Relaxed structures: Ni2AuZn

The outermost plane of Au on both faces of a (100) film of Ni2AuZn was replaced by Cu, Ag or Pt. The film has 16 atoms in its cell. They relaxed, at the in-plane lattice that an earlier step gave it.

A (100) film of Ni2AuZn, about 8 Å thick (on the ordered crystal's own axes), relaxed in PBEsol:
16
Lattice="5.3766 0 0 0 4.4295 0 0 0 19.3726" pbc="T T F"
Au 2.688 2.339 6.403
Zn 0 2.383 6.47
Ni 1.362 0.11 6.606
Ni 4.014 0.11 6.606
Au 0 0.808 8.645
Ni 1.36 3.004 8.599
Ni 4.016 3.004 8.599
Zn 2.688 0.832 8.657
Zn 0 3.598 10.715
Au 2.688 3.622 10.727
Ni 1.328 1.426 10.773
Ni 4.048 1.426 10.773
Ni 1.326 4.319 12.767
Ni 4.05 4.319 12.767
Zn 2.688 2.046 12.903
Au 0 2.091 12.97

A (100) film of Ni2AuZn, about 8 Å thick (on the ordered crystal's own axes), relaxed in r2SCAN:
16
Lattice="5.3766 0 0 0 4.4295 0 0 0 19.3726" pbc="T T F"
Au 2.688 2.322 6.361
Zn 0 2.368 6.443
Ni 1.351 0.093 6.582
Ni 4.026 0.093 6.582
Au 0 0.807 8.639
Zn 2.688 0.829 8.646
Ni 1.367 3.003 8.588
Ni 4.01 3.003 8.588
Zn 0 3.601 10.727
Au 2.688 3.623 10.734
Ni 1.321 1.427 10.785
Ni 4.055 1.427 10.785
Ni 1.337 4.337 12.791
Ni 4.039 4.337 12.791
Zn 2.688 2.062 12.93
Au 0 2.108 13.012

A (100) film of Ni2AuZn, about 8 Å thick (on the ordered crystal's own axes), with Cu for the outermost Au, spin-polarized, relaxed in PBEsol:
16
Lattice="5.3766 0 0 0 4.4295 0 0 0 19.567" pbc="T T F"
Zn 0 2.413 6.623
Ni 1.446 0.109 6.748
Ni 3.93 0.109 6.748
Cu 2.688 2.354 6.688
Au 0 0.799 8.738
Ni 1.383 2.998 8.682
Ni 3.994 2.998 8.682
Zn 2.688 0.855 8.776
Zn 0 3.575 10.791
Au 2.688 3.63 10.829
Ni 1.305 1.431 10.885
Ni 4.071 1.431 10.885
Ni 1.242 4.32 12.819
Ni 4.135 4.32 12.819
Zn 2.688 2.017 12.944
Cu 0 2.076 12.879

A (100) film of Ni2AuZn, about 8 Å thick (on the ordered crystal's own axes), with Cu for the outermost Au, spin-polarized, relaxed in r2SCAN (doubtful):
16
Lattice="5.3766 0 0 0 4.4295 0 0 0 19.567" pbc="T T F"
Zn 0 2.391 6.588
Ni 1.448 0.092 6.724
Ni 3.929 0.092 6.724
Cu 2.688 2.337 6.658
Au 0 0.809 8.732
Ni 1.39 3.011 8.662
Ni 3.987 3.011 8.662
Zn 2.688 0.862 8.77
Zn 0 3.568 10.797
Au 2.688 3.621 10.835
Ni 1.299 1.419 10.905
Ni 4.078 1.419 10.905
Ni 1.241 4.337 12.843
Ni 4.136 4.337 12.843
Cu 0 2.093 12.909
Zn 2.688 2.038 12.979

A (100) film of Ni2AuZn, about 8 Å thick (on the ordered crystal's own axes), with Ag for the outermost Au, spin-polarized, relaxed in PBEsol (doubtful: the cells may differ in a second way, such as a distortion that only some of them made, so their differences needn't come from the stated change):
16
Lattice="5.3766 0 0 0 4.4295 0 0 0 19.567" pbc="T T F"
Ag 2.688 3.318 6.138
Zn 0 3.317 6.373
Ni 1.414 1.104 6.875
Ni 3.963 1.104 6.875
Ni 1.362 3.321 8.356
Ni 4.015 3.321 8.356
Au 0 1.107 8.974
Zn 2.688 1.107 9.003
Zn 0 3.322 10.564
Au 2.688 3.323 10.593
Ni 1.326 1.108 11.211
Ni 4.05 1.108 11.211
Ni 1.275 3.326 12.692
Ni 4.102 3.326 12.692
Zn 2.688 1.112 13.194
Ag 0 1.111 13.429

A (100) film of Ni2AuZn, about 8 Å thick (on the ordered crystal's own axes), with Ag for the outermost Au, spin-polarized, relaxed in r2SCAN (doubtful):
16
Lattice="5.3766 0 0 0 4.4295 0 0 0 19.567" pbc="T T F"
Ag 2.688 3.32 6.011
Zn 0 3.318 6.292
Ni 1.43 1.105 6.896
Ni 3.946 1.105 6.896
Ni 1.366 3.321 8.273
Ni 4.011 3.321 8.273
Au 0 1.107 9.016
Zn 2.688 1.108 9.038
Zn 0 3.322 10.529
Au 2.688 3.323 10.551
Ni 1.323 1.108 11.294
Ni 4.054 1.108 11.294
Ni 1.258 3.324 12.671
Ni 4.119 3.324 12.671
Zn 2.688 1.111 13.275
Ag 0 1.11 13.556

A (100) film of Ni2AuZn, about 8 Å thick (on the ordered crystal's own axes), with Pt for the outermost Au, spin-polarized, relaxed in PBEsol:
16
Lattice="5.3766 0 0 0 4.4295 0 0 0 19.567" pbc="T T F"
Zn 0 2.378 6.541
Pt 2.688 2.314 6.646
Ni 1.431 0.087 6.685
Ni 3.945 0.087 6.685
Au 0 0.802 8.706
Ni 1.364 3.008 8.706
Ni 4.013 3.008 8.706
Zn 2.688 0.828 8.775
Zn 0 3.601 10.792
Ni 1.325 1.421 10.861
Ni 4.052 1.421 10.861
Au 2.688 3.627 10.861
Pt 0 2.115 12.921
Ni 1.257 4.343 12.882
Ni 4.12 4.343 12.882
Zn 2.688 2.051 13.026

A (100) film of Ni2AuZn, about 8 Å thick (on the ordered crystal's own axes), with Pt for the outermost Au, spin-polarized, relaxed in r2SCAN (doubtful):
16
Lattice="5.3766 0 0 0 4.4295 0 0 0 19.567" pbc="T T F"
Zn 0 2.344 6.498
Ni 1.403 0.065 6.65
Ni 3.974 0.065 6.65
Pt 2.688 2.292 6.601
Au 0 0.845 8.728
Ni 1.356 3.056 8.656
Ni 4.021 3.056 8.656
Zn 2.688 0.865 8.775
Zn 0 3.565 10.792
Au 2.688 3.584 10.839
Ni 1.332 1.374 10.911
Ni 4.044 1.374 10.911
Ni 1.286 4.364 12.917
Ni 4.091 4.364 12.917
Pt 0 2.138 12.966
Zn 2.688 2.085 13.069
